Trigonal AgCu3Al2 from first principles

The starting structure is that of Cu (Fm-3m), with 1/6 of the Cu replaced by Ag and 1/3 of the Cu replaced by Al in one ordered arrangement.

Method
Our DFT code relaxed the cell in r2SCAN, with our DFT code's soft PAW datasets, plane waves to 500 eV, Gaussian smearing of 0.1 eV. A copy was also relaxed with the hybrid HSE06 (our DFT code).

Computing times, on virtual CPUs of a shared AMD EPYC server
Method | k-points | One run
r2SCAN (our DFT code) | 17×17×3 | 60 s on 1 CPU
r2SCAN+D3(BJ) (our DFT code) | 17×17×3 | 36 s on 1 CPU
TM (VASP) | 17×17×3 | not given
HSE06 (our DFT code) | 14×14×3 | 1.7 min on 6 CPUs
One run is the wall time to compute the 6-atom cell from scratch, at fixed geometry with those k-points, plus any analysis of its bands, orbitals and charges, which differs between methods.

The plasma energy is the unscreened one, from the bands' slopes on the Fermi surface, which was sampled on a fine grid of its own, and not on the k-mesh. It is not the plasmon's energy, which is shifted by transitions between bands. Among metals that have been measured, Drude fits to optical data mostly come within 10% of such values for simple and noble metals. They are up to about 40% lower for transition metals and their compounds, and lower still for strongly correlated ones. The mean over directions is a root mean square. The product ρλ of resistivity and mean free path follows from the Fermi surface alone, which was sampled on a fine grid of its own, and not on the k-mesh. It assumes one mean free path λ for all electrons, and gives neither ρ nor λ by itself. The smaller it is, the less resistivity a thin film's or wire's surfaces add. As a guide to real films it is rough: among metals that have been measured, fits to resistivity against thickness match it for some, and are larger for most, at times tenfold. The mean over directions is a harmonic one. HSE06 tends to make a metal's bands too wide and its moments too large, so a GGA is often nearer to measurement.

Properties
Method | Formation energy (eV/atom) | Volume per atom (Å³) | Drude plasma energy (mean over directions), in eV | Resistivity times mean free path, ρλ (mean over directions), in 10⁻¹⁶ Ω m²
r2SCAN | −0.022 | 13.74 | 7.32 | 9.61
HSE06 | −0.037 | 14.19 | n/a | n/a

It has no band gap in r2SCAN. It has none in HSE06 either.

Stability
At 0 K, PBEsol in our DFT code finds no imaginary vibration in a supercell of 300 atoms.

Structure
{"space_group": "P3m1 (No. 156)", "abc_angstrom": [2.752, 2.752, 12.576], "angles": [90, 90, 120], "sites": [["Al", "1a", 0, 0, 0.0069], ["Al", "1a", 0, 0, 0.4842], ["Cu", "1b", 0.3333, 0.6667, 0.167], ["Cu", "1c", 0.6667, 0.3333, 0.3247], ["Cu", "1c", 0.6667, 0.3333, 0.8477], ["Ag", "1b", 0.3333, 0.6667, 0.6695]]}